Trigonal Co4NiCu from first principles

The starting structure is that of Co (P6_3/mmc), with 1/6 of the Co replaced by Ni and 1/6 of the Co replaced by Cu in one ordered arrangement.

How was it computed?
The DFT code relaxed the cell in PBEsol, with the DFT code's soft PAW datasets, plane waves to 420 eV, Gaussian smearing of 0.1 eV. That geometry also served for the hybrid HSE06. A copy was also relaxed with the machine-learned potential MACE-MPA-0.

Computing times, on virtual CPUs of a shared AMD EPYC server
Method | k-points | One run
PBEsol | 17×17×3 | 76 s on 1 CPU
r2SCAN | 17×17×3 | 86 s on 1 CPU
HSE06 | 16×16×3 | 69 s on 12 CPUs
MACE-MPA-0 | n/a | under 1 s on 1 CPU
One run is the wall time to compute the 6-atom cell from scratch, at fixed geometry with those k-points, plus any analysis of its bands, orbitals and charges, which differs between methods.

HSE06 tends to make a metal's bands too wide and its moments too large, so a GGA is often nearer to measurement. Bulk Co4NiCu was computed with parallel spins. At its relaxed geometry under PBEsol, one antiparallel start ends within 15 meV per magnetic atom, so the true order is left open. A review of the runs doubts the spin moment per atom and formation energy from HSE06, as the run may have ended in a false, metastable or unconverged electronic or spin state.

Where are the atoms?
data_Co4NiCu
_symmetry_space_group_name_H-M 'P3m1'
_symmetry_Int_Tables_number 156
_cell_length_a 2.459
_cell_length_b 2.459
_cell_length_c 12.091
_cell_angle_alpha 90
_cell_angle_beta 90
_cell_angle_gamma 120
loop_
_atom_site_label
_atom_site_fract_x
_atom_site_fract_y
_atom_site_fract_z
Co1 0 0 0.09
Co2 0.3333 0.6667 0.2514
Co3 0 0 0.4161
Co4 0 0 0.7445
Ni1 0.3333 0.6667 0.5808
Cu1 0.3333 0.6667 0.9172

What is known of its stability?
At 0 K, PBEsol finds no imaginary vibration at the zone centre. In PBEsol it is unstable against its elements.

What does the calculation predict?
Formation energy (eV/atom): PBEsol gives 0.047, MACE-MPA-0 gives 0.038
Spin moment per atom (μB): PBEsol gives 1.18, HSE06 gives 1.32
Volume per atom (Å³): PBEsol gives 10.55, MACE-MPA-0 gives 11.07
Bulk modulus (GPa): PBEsol gives 224, MACE-MPA-0 gives 188

It has no band gap in PBEsol, and the states at the Fermi level are mainly Co d. It has none in HSE06 either.